Relaxed structures from a DFT study of 2H-MoS2 (P63/mmc) with Nb on 12.5% of the Mo sites (2.3×10²¹ cm⁻³); bulk layered crystal, periodic array of neutral dopants, at the undoped r2SCAN+rVV10 lattice

They can include metastable forms, forms that only their symmetry keeps from distorting, and reference structures, such as a clean host or a free molecule. Many lattices were held, and may come from another functional.

A doped cell (Mo7NbS16), relaxed in r2SCAN+rVV10 on the undoped crystal's lattice:
{"group": "P-6m2", "cell": {"a": 6.346, "c": 12.436}, "sites": [["Mo", "1e", "2/3", "1/3", 0], ["Mo", "3j", 0.1667, 0.3334, 0], ["Mo", "3k", 0.0012, 0.5006, 0.5], ["Nb", "1b", 0, 0, 0.5], ["S", "2g", 0, 0, 0.1253], ["S", "2i", "2/3", "1/3", 0.3759], ["S", "6n", 0.0001, 0.5, 0.1253], ["S", "6n", 0.169, 0.338, 0.3739]]}
